CrNbAs2Cl2 (P2/m)

CrNbAs2Cl2 was derived from VNbAs2Cl2 (P2/m; itself made from VTe2 by substitution) by replacing V by Cr.

Method
We optimised the atoms and lattice with plane-wave PBEsol in GPAW, keeping the symmetry. We then ran r2SCAN (our DFT code) and LDA (our DFT code) on the result.

Computing times, on virtual CPUs of a shared Intel Xeon (Granite Rapids) server
Method | k-points | One run
PBEsol (GPAW) | 6×6×5 | not given
LDA (our DFT code) | 6×6×5 | 2.4 min on 8 CPUs
r2SCAN (our DFT code) | 6×6×5 | 1.7 min on 8 CPUs
HSE06 (our DFT code) | 3×3×3 | 2.1 min on 16 CPUs
One run is the wall time to compute the 12-atom cell from scratch, at fixed geometry with those k-points, plus any analysis of its bands, orbitals and charges, which differs between methods.

The density of states is a broadened average over interpolated bands, and can be 20% or more from the value at the Fermi level itself. Bulk CrNbAs2Cl2 was computed with one antiparallel order, which can lower its symmetry. At its relaxed geometry under PBEsol, the parallel order ends within 15 meV per magnetic atom, so the true order is left open.

Structure
data_CrNbAs2Cl2
_symmetry_space_group_name_H-M 'P2/m'
_symmetry_Int_Tables_number 10
_cell_length_a 5.916
_cell_length_b 3.301
_cell_length_c 6.505
_cell_angle_alpha 90
_cell_angle_beta 116.4
_cell_angle_gamma 90
loop_
_atom_site_label
_atom_site_fract_x
_atom_site_fract_y
_atom_site_fract_z
Cl1 0.0371 0.5 0.7565
Cr1 0 0 0
As1 0.4579 0 0.2838
Nb1 0.5 0.5 0

Properties
Formation energy (eV/atom): PBEsol gives −0.474
Volume per atom (Å³): PBEsol gives 18.96
Density of states within 0.4 eV of E_F (states/eV per atom): PBEsol gives 0.62, r2SCAN gives 0.57, LDA gives 0.68

It has no band gap in PBEsol, and the states at the Fermi level are mainly Cr d and Nb d. The machine-learned potential SevenNet-l3i5 has no result, as it relaxes the crystal to another structure.